Relaxed structures: ScBiS2

In ScBiS2, every Bi atom was replaced by P, As or Sb. Each began in the structure of ScBiS2, and the atoms and the lattice relaxed within its symmetry.

ScBiS2 (P1), relaxed in rev-vdW-DF2 (CP2K):
8
Lattice="3.9081 -0.005 0.0037 -0.0533 6.3515 0.0224 -0.9577 -0.4844 8.1585" pbc="T T T"
S -0.038 0.376 2.691
S 1.916 3.617 2.697
Sc -0.057 2.537 4.086
Sc 1.871 5.757 4.145
S 1.909 1.551 5.439
S -0.06 4.702 5.495
Bi 2.949 -0.414 8.151
Bi 0.904 3.579 8.17

ScPS2 (started in Cm), relaxed in r2SCAN (our DFT code):
8
Lattice="3.6055 0.0088 -0.2019 -0.0301 6.5584 -0.2605 -1.3474 -0.8585 8.2281" pbc="T T T"
P 3.234 5.928 0.043
P 1.435 4.44 0.148
S 1.55 3.754 2.17
S -0.233 0.167 2.471
Sc -0.164 2.593 3.802
Sc 1.638 5.824 3.828
S 1.716 1.562 5.026
S -0.091 4.68 5.185

ScPS2 (started in Cm), relaxed in HSE06 (VASP):
8
Lattice="3.5893 0.0082 -0.2032 -0.031 6.5789 -0.2607 -1.3411 -0.8588 8.2894" pbc="T T T"
P 3.217 5.935 0.081
P 1.426 4.467 0.185
S 1.542 3.783 2.189
S -0.232 0.16 2.49
Sc -0.163 2.609 3.818
Sc 1.632 5.838 3.85
S 1.708 1.565 5.031
S -0.089 4.686 5.207

ScPS2 (started in Cm), relaxed in rev-vdW-DF2 (CP2K):
8
Lattice="3.6091 0.0096 -0.1999 -0.0281 6.462 -0.2495 -1.3588 -0.8434 7.9554" pbc="T T T"
P 3.236 5.899 -0.08
P 1.435 4.351 0.009
S 1.551 3.69 2.088
S -0.237 0.163 2.398
Sc -0.166 2.53 3.687
Sc 1.634 5.744 3.738
S 1.717 1.551 4.97
S -0.096 4.606 5.106

ScAsS2 (P1), relaxed in r2SCAN (our DFT code):
8
Lattice="3.7232 0.01 -0.2212 -0.0288 6.4972 -0.1809 -1.3763 -0.7569 8.0924" pbc="T T T"
As 3.337 6.073 -0.07
As 1.478 4.35 0.014
S 1.611 3.715 2.228
S -0.231 0.211 2.503
Sc -0.16 2.568 3.815
Sc 1.701 5.796 3.842
S 1.783 1.571 5.026
S -0.082 4.68 5.22

ScAsS2 (P1), relaxed in HSE06 (VASP):
8
Lattice="3.713 0.0101 -0.2209 -0.0285 6.5169 -0.1787 -1.3726 -0.7569 8.0799" pbc="T T T"
As 3.328 6.084 -0.063
As 1.474 4.374 0.02
S 1.606 3.741 2.224
S -0.231 0.206 2.498
Sc -0.159 2.58 3.804
Sc 1.697 5.811 3.841
S 1.778 1.575 5.008
S -0.081 4.686 5.219

ScAsS2 (P1), relaxed in rev-vdW-DF2 (CP2K):
8
Lattice="3.7188 0.0101 -0.217 -0.0277 6.4139 -0.1665 -1.3726 -0.7332 7.9648" pbc="T T T"
As 3.336 6.07 -0.151
As 1.477 4.287 -0.092
S 1.613 3.645 2.214
S -0.23 0.216 2.483
Sc -0.158 2.517 3.777
Sc 1.697 5.726 3.799
S 1.784 1.549 5.042
S -0.082 4.625 5.208

ScSbS2 (P1), relaxed in r2SCAN (our DFT code):
8
Lattice="3.8766 -0.0038 0.0057 -0.051 6.4382 -0.0032 -0.9462 -0.5239 8.1388" pbc="T T T"
Sb 1.857 4.229 0.123
Sb -0.048 6.339 0.145
S -0.037 0.341 2.628
S 1.902 3.712 2.596
Sc -0.049 2.581 4.019
Sc 1.858 5.819 4.146
S 1.892 1.582 5.306
S -0.067 4.728 5.436

ScSbS2 (P1), relaxed in HSE06 (VASP):
8
Lattice="3.8665 -0.004 0.0024 -0.0509 6.4537 -0.0113 -0.9504 -0.5352 8.0983" pbc="T T T"
Sb 1.847 4.243 0.106
Sb -0.052 6.339 0.13
S -0.041 0.332 2.614
S 1.894 3.726 2.575
Sc -0.05 2.584 3.993
Sc 1.851 5.831 4.119
S 1.887 1.584 5.278
S -0.067 4.733 5.416

ScSbS2 (P1), relaxed in rev-vdW-DF2 (CP2K):
8
Lattice="3.8681 -0.0075 0.0216 -0.0571 6.362 0.022 -0.91 -0.4849 8.1017" pbc="T T T"
Sb 1.861 4.142 0.089
Sb -0.032 6.323 0.083
S -0.019 0.363 2.632
S 1.912 3.658 2.638
Sc -0.043 2.55 4.035
Sc 1.859 5.772 4.147
S 1.89 1.567 5.371
S -0.063 4.697 5.457

ScSbS2 (P1), held on the lattice of ScBiS2, relaxed in PBEsol (our DFT code):
8
Lattice="3.8554 -0.002 -0.0007 -0.0478 6.3098 0.0144 -0.9542 -0.4917 8.015" pbc="T T T"
Sb 1.838 4.13 0.066
Sb -0.054 6.248 0.093
S -0.044 0.333 2.592
S 1.891 3.636 2.571
Sc -0.052 2.529 3.97
Sc 1.846 5.717 4.1
S 1.882 1.57 5.282
S -0.062 4.652 5.421

ScSbS2 (P1), held on the lattice of ScBiS2, relaxed in r2SCAN (our DFT code):
8
Lattice="3.915 -0.0034 0.0146 -0.0506 6.422 0.0127 -0.937 -0.5023 8.1394" pbc="T T T"
Sb 1.888 4.23 0.145
Sb -0.036 6.33 0.165
S -0.029 0.344 2.633
S 1.929 3.706 2.614
Sc -0.044 2.582 4.03
Sc 1.883 5.811 4.165
S 1.913 1.589 5.308
S -0.063 4.728 5.442

ScSbS2 (P1), held on the lattice of ScBiS2, relaxed in HSE06 (VASP):
8
Lattice="3.912 -0.0028 0.0162 -0.0496 6.4309 0.0115 -0.9329 -0.5046 8.1151" pbc="T T T"
Sb 1.887 4.244 0.143
Sb -0.035 6.327 0.163
S -0.027 0.337 2.625
S 1.929 3.718 2.605
Sc -0.041 2.587 4.014
Sc 1.884 5.818 4.154
S 1.914 1.593 5.288
S -0.061 4.732 5.434

ScSbS2 (P1), held on the lattice of ScBiS2, relaxed in rev-vdW-DF2 (CP2K):
8
Lattice="3.9081 -0.0051 0.0055 -0.0535 6.3519 0.0245 -0.9539 -0.4816 8.1571" pbc="T T T"
Sb 1.865 4.148 0.093
Sb -0.049 6.318 0.115
S 1.916 3.65 2.646
S -0.035 0.348 2.657
Sc -0.053 2.55 4.052
Sc 1.873 5.757 4.171
S 1.906 1.575 5.369
S -0.065 4.693 5.482
